Monoclinic Co3Ni2Si5 from first principles

This crystal was modelled from Co3Pt2Si5 (C2/m; itself made from CoSi by substitution) by replacing Pt by Ni.

Method
r2SCAN: meta-GGA DFT (VASP), gave the structure
PBEsol: plane-wave DFT (VASP), relaxed for itself
MACE-MPA-0: machine-learned potential, relaxed for itself

Computing times, on virtual CPUs of a shared Intel Xeon server
Method | k-points | One run
r2SCAN (VASP) | 9×9×7 | not given
r2SCAN (GPAW) | 9×9×7 | 7.5 min on 8 CPUs
PBEsol (VASP) | 9×9×7 | not given
MACE-MPA-0 | n/a | under 1 s on 1 CPU
One run is the wall time to compute the 10-atom cell from scratch, at fixed geometry with those k-points, plus any analysis of its bands, orbitals and charges, which differs between methods.

The cell's proportions changed by 41% as it relaxed. The properties listed below are for a state with no moment on Co or Ni. The density of states is a broadened average over interpolated bands, and can be 20% or more from the value at the Fermi level itself.

Structure
The crystal is monoclinic (C2/m). Its primitive cell in extended XYZ format, in Å:
10
Lattice="5.7846 -1.9643 0.033 5.7846 1.9643 0.033 -1.2549 0 4.6232" pbc="T T T"
Si 0.034 0 4.162
Si 7.727 0 1.436
Si 2.587 0 3.254
Si 10.28 0 0.527
Si 5.157 0 2.345
Co 7.068 0 3.777
Co 3.246 0 0.912
Co 5.785 0 0.033
Ni 9.638 0 2.854
Ni 0.676 0 1.835

Stability
At 0 K, MACE-MPA-0 finds no imaginary vibration in a supercell of 80 atoms.

Properties
Formation energy (eV/atom): r2SCAN gives −0.289, PBEsol gives −0.488, MACE-MPA-0 gives −0.357
Volume per atom (Å³): r2SCAN gives 10.52, PBEsol gives 10.59, MACE-MPA-0 gives 10.71
Bulk modulus (GPa): MACE-MPA-0 gives 221
Density of states at E_F (states/eV per atom): r2SCAN gives 0.44, PBEsol gives 0.51

It has no band gap in r2SCAN, and the states at the Fermi level are mainly Co d.